Relaxed structures: TiMoS4

In TiMoS4, one S atom in 16 (next to 3 Mo) was replaced by P, As or Se. All runs used one cell of 24 atoms, in which the atoms and the lattice relaxed.

P substituting for S (next to 3 Mo) in TiMoS4 (P-6m2), 1 in 16, relaxed in r2SCAN+D3(BJ) (VASP):
{"group": "P3m1", "cell": {"a": 6.519, "c": 11.953}, "sites": [["Mo", "1c", "2/3", "1/3", 0.0034], ["Mo", "3d", 0.1669, 0.3339, 0.0022], ["P", "1a", 0, 0, 0.1282], ["S", "1a", 0, 0, 0.8751], ["S", "1c", "2/3", "1/3", 0.3706], ["S", "1c", "2/3", "1/3", 0.6229], ["S", "3d", 0.0007, 0.5003, 0.1288], ["S", "3d", 0.1655, 0.331, 0.3719], ["S", "3d", 0.1675, 0.3351, 0.6244], ["S", "3d", 0.5018, 0.0036, 0.875], ["Ti", "1a", 0, 0, 0.502], ["Ti", "3d", 0.0001, 0.5, 0.4969]]}

As substituting for S (next to 3 Mo) in TiMoS4 (P-6m2), 1 in 16, relaxed in r2SCAN+D3(BJ) (VASP):
{"group": "P3m1", "cell": {"a": 6.532, "c": 11.939}, "sites": [["As", "1a", 0, 0, 0.1402], ["Mo", "1c", "2/3", "1/3", 0.001], ["Mo", "3d", 0.1685, 0.337, 0.9999], ["S", "1a", 0, 0, 0.8763], ["S", "1c", "2/3", "1/3", 0.3709], ["S", "1c", "2/3", "1/3", 0.6233], ["S", "3d", 0.0007, 0.5003, 0.1266], ["S", "3d", 0.1655, 0.331, 0.373], ["S", "3d", 0.1677, 0.3355, 0.6252], ["S", "3d", 0.5016, 0.0032, 0.8729], ["Ti", "1a", 0, 0, 0.5042], ["Ti", "3d", 0.5, 0, 0.4972]]}

Se substituting for S (next to 3 Mo) in TiMoS4 (P-6m2), 1 in 16, relaxed in r2SCAN+D3(BJ) (VASP):
{"group": "P3m1", "cell": {"a": 6.504, "c": 12.185}, "sites": [["Mo", "1c", "2/3", "1/3", 0.9979], ["Mo", "3d", 0.1682, 0.3364, 0.9979], ["S", "1a", 0, 0, 0.8751], ["S", "1c", "2/3", "1/3", 0.3765], ["S", "1c", "2/3", "1/3", 0.6249], ["S", "3d", 0.0001, 0.5, 0.1231], ["S", "3d", 0.1667, 0.3334, 0.6251], ["S", "3d", 0.1668, 0.3336, 0.3769], ["S", "3d", 0.5002, 0.0005, 0.8723], ["Se", "1a", 0, 0, 0.1361], ["Ti", "1a", 0, 0, 0.5014], ["Ti", "3d", 0.5, 0.0001, 0.5009]]}

Se substituting for S (next to 3 Mo) in TiMoS4 (P-6m2), 1 in 16, relaxed in PBE+D3(BJ) (VASP):
{"group": "P3m1", "cell": {"a": 6.452, "c": 11.906}, "sites": [["Mo", "1c", "2/3", "1/3", 0.998], ["Mo", "3d", 0.1682, 0.3363, 0.9979], ["S", "1a", 0, 0, 0.8712], ["S", "1c", "2/3", "1/3", 0.3722], ["S", "1c", "2/3", "1/3", 0.6284], ["S", "3d", 0.0001, 0.5001, 0.1271], ["S", "3d", 0.1667, 0.3333, 0.373], ["S", "3d", 0.1669, 0.3338, 0.6288], ["S", "3d", 0.5003, 0.0005, 0.8686], ["Se", "1a", 0, 0, 0.1409], ["Ti", "1a", 0, 0, 0.5022], ["Ti", "3d", 0.5001, 0.0002, 0.5004]]}
